AgIn3As2Te2 (P-4m2)

The starting structure is a calculated one, made by putting other elements into a structure from the Materials Project or the Crystallography Open Database and relaxing it with the learned potential PET-OMat.

Method
Structure relaxed by r2SCAN in the program VASP. Relaxed separately: PBEsol (GPAW), the machine-learned potential PET-OMat-S and OFR2 (VASP).

Computing times, on virtual CPUs of a shared Intel Xeon server
Method | k-points | One run
r2SCAN (VASP) | 6×6×2 | not given
r2SCAN (GPAW) | 6×6×2 | 6.1 min on 6 CPUs
PBEsol (GPAW) | 6×6×2 | 96 s on 2 CPUs
OFR2 (VASP) | 6×6×2 | not given
PBE0 (PySCF) | 4×4×1 | not given
PET-OMat-S | n/a | under 1 s on 1 CPU
One run is the wall time to compute the 8-atom cell from scratch, at fixed geometry with those k-points, plus any analysis of its bands, orbitals and charges, which differs between methods.

OFR2 is an orbital-free form of r2SCAN, made for metals, which takes the density's Laplacian in place of the kinetic energy density. A review of the runs doubts the band gap from PBE0 (PySCF), as the run may have ended in a false, metastable or unconverged electronic or spin state.

Structure
The crystal is tetragonal (P-4m2). Its primitive cell in extended XYZ format, in Å:
8
Lattice="0 4.4149 0 0 0 4.4149 12.7997 0 0" pbc="T T T"
As 4.907 0 2.207
As 7.893 2.207 0
Ag 0 0 0
In 6.4 0 0
In 3.419 2.207 2.207
In 9.381 2.207 2.207
Te 11.123 0 2.207
Te 1.677 2.207 0

Ag has 4 Te at 2.77 Å.

Stability
At 0 K, PBEsol finds no imaginary vibration at the zone centre.

Properties
Property | r2SCAN | PBEsol | PET-OMat-S | OFR2
Formation energy (eV/atom) | −0.373 | −0.205 | −0.259 | −0.302
Volume per atom (Å³) | 31.19 | 30.36 | 32.24 | 30.54
Bulk modulus (GPa) | n/a | 51 | 41 | n/a
Shear modulus (GPa) | n/a | 19 | 18 | n/a
Debye temperature from elasticity (K) | n/a | 192 | 190 | n/a
Highest TO phonon at Γ (cm⁻¹) | n/a | 209 | 198 | n/a

It has no band gap in r2SCAN. mBJ in the program VASP has no result, as it failed a test of convergence.